Relaxed structures: Ag6AsPSe8

In Ag6AsPSe8, every Se atom was replaced by S or Te. Each began in the structure of Ag6AsPSe8, and the atoms and the lattice relaxed within its symmetry.

Ag6AsPS8 (Pm), relaxed in r2SCAN (VASP) (doubtful: the result may have an error that comes from the set-up or the analysis):
{"group": "Pm", "cell": {"a": 6.573, "b": 7.718, "c": 6.926, "beta": 90.05}, "sites": [["Ag", "1a", 0.0083, 0, 0.1492], ["Ag", "1b", 0.5091, 0.5, 0.8576], ["Ag", "2c", 0.0531, 0.2765, 0.6934], ["Ag", "2c", 0.555, 0.2348, 0.3031], ["As", "1a", 0.5337, 0, 0.8103], ["P", "1b", 0.0291, 0.5, 0.1899], ["S", "1a", 0.401, 0, 0.1006], ["S", "1a", 0.8658, 0, 0.8077], ["S", "1b", 0.34, 0.5, 0.1884], ["S", "1b", 0.9016, 0.5, 0.9185], ["S", "2c", 0.4292, 0.2324, 0.6553], ["S", "2c", 0.931, 0.2821, 0.3371]]}

Ag6AsPTe8 (Pm), relaxed in PBEsol (VASP) (doubtful: the result may have an error that comes from the set-up or the analysis):
{"group": "Pm", "cell": {"a": 7.234, "b": 8.697, "c": 7.561, "beta": 90.07}, "sites": [["Ag", "1a", 0.9856, 0, 0.151], ["Ag", "1b", 0.4855, 0.5, 0.8544], ["Ag", "2c", 0.4527, 0.2429, 0.3149], ["Ag", "2c", 0.9528, 0.2639, 0.6813], ["As", "1a", 0.4678, 0, 0.8272], ["P", "1b", 0.9707, 0.5, 0.1723], ["Te", "1a", 0.1039, 0, 0.8082], ["Te", "1a", 0.6037, 0, 0.1479], ["Te", "1b", 0.1034, 0.5, 0.8679], ["Te", "1b", 0.6232, 0.5, 0.1895], ["Te", "2c", 0.0799, 0.2647, 0.3373], ["Te", "2c", 0.58, 0.248, 0.6572]]}

Ag6AsPS8 (Pm), held on the lattice of Ag6AsPSe8, relaxed in r2SCAN (VASP) (doubtful: the result may have an error that comes from the set-up or the analysis):
{"group": "Pm", "cell": {"a": 6.711, "b": 8.021, "c": 7.375, "beta": 90.0}, "sites": [["Ag", "1a", 0.0293, 0, 0.129], ["Ag", "1b", 0.5096, 0.5, 0.8603], ["Ag", "2c", 0.0476, 0.2662, 0.6946], ["Ag", "2c", 0.5453, 0.2499, 0.3117], ["As", "1a", 0.5309, 0, 0.8171], ["P", "1b", 0.0251, 0.5, 0.1845], ["S", "1a", 0.4186, 0, 0.1006], ["S", "1a", 0.861, 0, 0.8124], ["S", "1b", 0.3358, 0.5, 0.1798], ["S", "1b", 0.9111, 0.5, 0.9212], ["S", "2c", 0.4282, 0.2271, 0.6679], ["S", "2c", 0.9307, 0.2873, 0.3233]]}

Ag6AsPS8 (Pm), held on the lattice of Ag6AsPSe8, relaxed in PBEsol (VASP) (doubtful: the result may have an error that comes from the set-up or the analysis):
{"group": "Pm", "cell": {"a": 6.574, "b": 7.907, "c": 7.31, "beta": 90.05}, "sites": [["Ag", "1a", 0.0298, 0, 0.1351], ["Ag", "1b", 0.5153, 0.5, 0.8577], ["Ag", "2c", 0.0435, 0.2627, 0.6838], ["Ag", "2c", 0.5393, 0.2499, 0.32], ["As", "1a", 0.5313, 0, 0.8201], ["P", "1b", 0.0258, 0.5, 0.1815], ["S", "1a", 0.4178, 0, 0.1104], ["S", "1a", 0.8717, 0, 0.8168], ["S", "1b", 0.3454, 0.5, 0.1767], ["S", "1b", 0.9117, 0.5, 0.9133], ["S", "2c", 0.4269, 0.2331, 0.6662], ["S", "2c", 0.9285, 0.2829, 0.3242]]}
